Relaxed structures: HgCdSe2

Shear strain was applied to HgCdSe2 between [1-100] and [0001]. The strain is the decrease of the right angle between them, in hundredths of a radian. Only the atoms relaxed in the strained cells.

HgCdSe2 (P3m1), +1.5% shear strain between [1-100] and [0001], relaxed in PBEsol (VASP):
{"group": "Cm", "cell": {"a": 7.499, "b": 4.329, "c": 7.063, "beta": 90.86}, "sites": [["Cd", "2a", 0.3342, 0, 0.4983], ["Hg", "2a", 0.1674, 0.5, 0.0005], ["Se", "2a", 0.166, 0.5, 0.3776], ["Se", "2a", 0.3324, 0, 0.8736]]}

HgCdSe2 (P3m1), +3% shear strain between [1-100] and [0001], relaxed in PBEsol (VASP):
{"group": "Cm", "cell": {"a": 7.5, "b": 4.329, "c": 7.063, "beta": 91.72}, "sites": [["Cd", "2a", 0.3351, 0, 0.4983], ["Hg", "2a", 0.168, 0.5, 0.0005], ["Se", "2a", 0.1655, 0.5, 0.3776], ["Se", "2a", 0.3314, 0, 0.8736]]}

HgCdSe2 (P3m1), +4.5% shear strain between [1-100] and [0001], relaxed in PBEsol (VASP):
{"group": "Cm", "cell": {"a": 7.501, "b": 4.329, "c": 7.064, "beta": 92.58}, "sites": [["Cd", "2a", 0.3362, 0, 0.4984], ["Hg", "2a", 0.1685, 0.5, 0.0005], ["Se", "2a", 0.1651, 0.5, 0.3776], ["Se", "2a", 0.3302, 0, 0.8735]]}
